Relaxed structures: Sc8C2O

Films of Sc8C2O with (110) faces were cut to different thicknesses. Each has the bulk's composition, and bare surfaces. Indices refer to the conventional cell of the ordered crystal (C2/m). The in-plane lattice was held at the bulk's, and all atoms relaxed.

Sc8C2O (C2/m), relaxed in PBEsol:
{"group": "C2/m", "cell": {"a": 11.107, "b": 6.584, "c": 5.529, "beta": 108.1}, "sites": [["C", "4i", 0.2488, 0.5, 0.4909], ["O", "2a", 0, 0, 0], ["Sc", "4i", 0.1245, 0, 0.7599], ["Sc", "4i", 0.1263, 0.5, 0.7347], ["Sc", "8j", 0.1307, 0.2399, 0.26]]}

The (110) surface of Sc8C2O (C2/m), 5.6 Å film, relaxed in r2SCAN:
11
Lattice="5.5864 0.0096 0 -1.7346 6.289 0 0 0 17.1741" pbc="T T F"
Sc 2.064 0.523 6.372
Sc 1.079 3.867 6.725
C 1.962 5.801 7.232
Sc 4.584 1.507 7.934
Sc 3.835 4.772 7.863
O 0.006 3.523 8.587
Sc 1.014 5.549 9.24
Sc 1.763 2.284 9.312
C 3.636 1.255 9.943
Sc 4.519 3.189 10.449
Sc 5.269 0.244 10.802

The (110) surface of Sc8C2O (C2/m), 5.6 Å film, relaxed in PBEsol:
11
Lattice="5.529 0.0012 0 -1.7261 6.2206 0 0 0 17.1741" pbc="T T F"
Sc 2.011 0.532 6.438
Sc 1.042 3.829 6.716
C 1.923 5.724 7.236
Sc 4.539 1.484 7.943
Sc 3.778 4.689 7.882
O 0.001 3.483 8.587
Sc 0.991 5.484 9.231
Sc 1.752 2.28 9.292
C 3.608 1.244 9.938
Sc 4.488 3.14 10.458
Sc 5.245 0.216 10.736

The (110) surface of Sc8C2O (C2/m), 11.2 Å film, relaxed in r2SCAN:
22
Lattice="5.5864 0.0096 0 -1.7346 6.289 0 0 0 22.7604" pbc="T T F"
Sc 2.035 0.528 6.364
Sc 1.016 3.864 6.647
C 1.932 5.766 7.205
Sc 3.796 4.675 7.795
Sc 4.571 1.465 7.948
O -0.006 3.513 8.511
Sc 1.767 2.329 9.21
Sc 0.987 5.539 9.21
C 3.618 1.244 9.986
Sc 4.586 3.183 10.622
Sc 5.411 0.16 10.678
Sc 2.753 1.107 12.139
Sc 1.928 4.13 12.083
C 3.721 3.046 12.774
Sc -0.014 1.952 13.551
Sc -0.968 5.03 13.55
O 1.759 0.767 14.25
Sc 2.768 2.825 14.812
Sc 1.808 5.904 14.966
C 3.672 4.814 15.555
Sc 0.737 0.416 16.114
Sc -0.283 3.753 16.397

The (110) surface of Sc8C2O (C2/m), 11.2 Å film, relaxed in PBEsol:
22
Lattice="5.529 0.0012 0 -1.7261 6.2206 0 0 0 22.7604" pbc="T T F"
Sc 1.985 0.535 6.464
Sc 0.992 3.828 6.689
C 1.896 5.696 7.242
Sc 3.738 4.615 7.87
Sc 4.512 1.456 7.994
O -0.019 3.479 8.545
Sc 0.961 5.477 9.247
Sc 1.741 2.31 9.251
C 3.584 1.227 10
Sc 4.534 3.151 10.636
Sc 5.364 0.148 10.687
Sc 2.723 1.08 12.124
Sc 1.893 4.083 12.073
C 3.673 3.004 12.76
Sc -0.012 1.92 13.509
Sc -0.958 4.974 13.513
O 1.747 0.751 14.216
Sc 2.745 2.775 14.766
Sc 1.793 5.837 14.89
C 3.636 4.755 15.518
Sc 0.737 0.401 16.071
Sc -0.257 3.694 16.297

The (110) surface of Sc8C2O (C2/m), 16.8 Å film, relaxed in r2SCAN:
33
Lattice="5.5864 0.0096 0 -1.7346 6.289 0 0 0 28.3467" pbc="T T F"
Sc 2.035 0.52 6.332
Sc 1.028 3.86 6.615
C 1.941 5.766 7.168
Sc 3.801 4.67 7.765
Sc 4.574 1.462 7.909
O -0.001 3.509 8.491
Sc 1.767 2.329 9.184
Sc 0.984 5.536 9.17
C 3.623 1.241 9.944
Sc 5.395 0.135 10.647
Sc 4.586 3.175 10.598
Sc 2.737 1.1 12.08
Sc 1.927 4.123 12.067
C 3.723 3.034 12.748
Sc -0.023 1.879 13.475
Sc -0.988 5.009 13.557
O 1.747 0.757 14.173
Sc 2.747 2.795 14.79
Sc 1.782 5.925 14.872
C 3.623 4.779 15.599
Sc 0.756 0.415 16.267
Sc -0.169 3.681 16.28
Sc 3.685 1.39 17.7
Sc 2.759 4.638 17.749
C 5.457 0.283 18.403
Sc 0.775 2.268 19.177
Sc -0.009 5.474 19.163
O 1.759 4.295 19.856
Sc 4.506 0.062 20.437
Sc 3.544 3.144 20.582
C -0.183 2.038 21.179
Sc 0.731 3.944 21.732
Sc 1.458 0.995 22.015

The (110) surface of Sc8C2O (C2/m), 16.8 Å film, relaxed in PBEsol:
33
Lattice="5.529 0.0012 0 -1.7261 6.2206 0 0 0 28.3467" pbc="T T F"
Sc 1.99 0.533 6.464
Sc 1.001 3.828 6.691
C 1.904 5.699 7.24
Sc 3.745 4.612 7.869
Sc 4.52 1.456 7.99
O -0.013 3.481 8.556
Sc 0.963 5.478 9.241
Sc 1.745 2.314 9.257
C 3.589 1.227 9.994
Sc 4.535 3.146 10.642
Sc 5.353 0.133 10.688
Sc 2.712 1.08 12.108
Sc 1.894 4.081 12.091
C 3.677 2.998 12.766
Sc -0.029 1.864 13.482
Sc -0.988 4.962 13.563
O 1.728 0.746 14.173
Sc 2.717 2.751 14.784
Sc 1.758 5.849 14.865
C 3.581 4.717 15.581
Sc 0.743 0.412 16.239
Sc -0.165 3.633 16.256
Sc 3.631 1.361 17.658
Sc 2.723 4.568 17.705
C 5.395 0.267 18.352
Sc 0.766 2.236 19.106
Sc -0.016 5.399 19.089
O 1.742 4.233 19.791
Sc 4.464 0.038 20.356
Sc 3.513 3.102 20.478
C -0.175 2.014 21.107
Sc 0.728 3.885 21.656
Sc 1.466 0.96 21.882
